Sn3Si5Ge8 (R3m)

The starting structure is that of SiGe (F-43m), with 3/8 of the Si replaced by Sn in one ordered arrangement.

How was it computed?
The geometry is from r2SCAN (500 eV cutoff) under symmetry constraints. Single-point runs followed with the hybrid HSE06.

Computing times, on virtual CPUs of a shared AMD EPYC server
Method | k-points | One run
r2SCAN | 8×8×8 | 3.7 min on 2 CPUs
r2SCAN+rVV10 | 8×8×8 | 1.7 min on 2 CPUs
HSE06 | 8×8×8 | 4 min on 16 CPUs
One run is the wall time to compute the 16-atom cell from scratch, at fixed geometry with those k-points, plus any analysis of its bands, orbitals and charges, which differs between methods.

For the thermal conductivity, force constants were fitted to randomly displaced supercells, with k-meshes of their own, for the phonons' Boltzmann equation with three-phonon, four-phonon and isotope scattering. The crystal is perfect, ordered and at its 0 K volume, and conduction and scattering by electrons are left out. With r2SCAN or PBEsol, half of about 90 measured crystals came within a fifth and nine in ten within a factor of 2, not counting the softest and most anharmonic, for which no value is given. Where a gap was too narrow for Born charges, long-range dipole forces are left out, which in tests changed a value by up to about 10%. A random alloy can conduct several times less than an ordered one, and tens of times less if its masses differ widely. A learned potential lacks long-range dipole forces, and is typically 10 to 25% from DFT.

What does the calculation predict?
Property | r2SCAN | HSE06
Band gap (eV) | 0.06 | 0.32
Formation energy (eV/atom) | 0.081 | n/a
Volume per atom (Å³) | 23.96 | n/a
Mean lattice thermal conductivity at 300 K (W/(m K)) | 28.0 | n/a

The r2SCAN gap is so narrow that the bands may be crossed or inverted. The machine-learned potential PET-OMAD-S disagrees on the mean lattice thermal conductivity at 300 K, giving 13.2 W/(m K). PBEsol in a DFT program disagrees on the mean lattice thermal conductivity at 300 K, giving 20.8 W/(m K).

What is known of its stability?
At 0 K, r2SCAN finds no imaginary vibration at the zone centre. In r2SCAN it is unstable against its elements.

Where are the atoms?
The crystal is trigonal (R3m). Its primitive cell in fractional coordinates:
a, b, c = 4.072, 4.072, 26.811 Å; α, β, γ = 94.35°, 90°, 60°
Si 0.0014 0.9972 0.9958
Si 0.3742 0.2516 0.8774
Si 0.1256 0.7487 0.6231
Si 0.4984 0.0031 0.5047
Si 0.2499 0.5002 0.2503
Ge 0.3441 0.3117 0.9676
Ge 0.7169 0.5663 0.8494
Ge 0.0959 0.8082 0.7124
Ge 0.4684 0.0633 0.5949
Ge 0.8411 0.3178 0.4767
Ge 0.2201 0.5597 0.3396
Ge 0.5926 0.8148 0.2222
Ge 0.9716 0.0567 0.0851
Sn 0.7499 0.5002 0.7503
Sn 0.8741 0.2517 0.3776
Sn 0.6256 0.7487 0.1231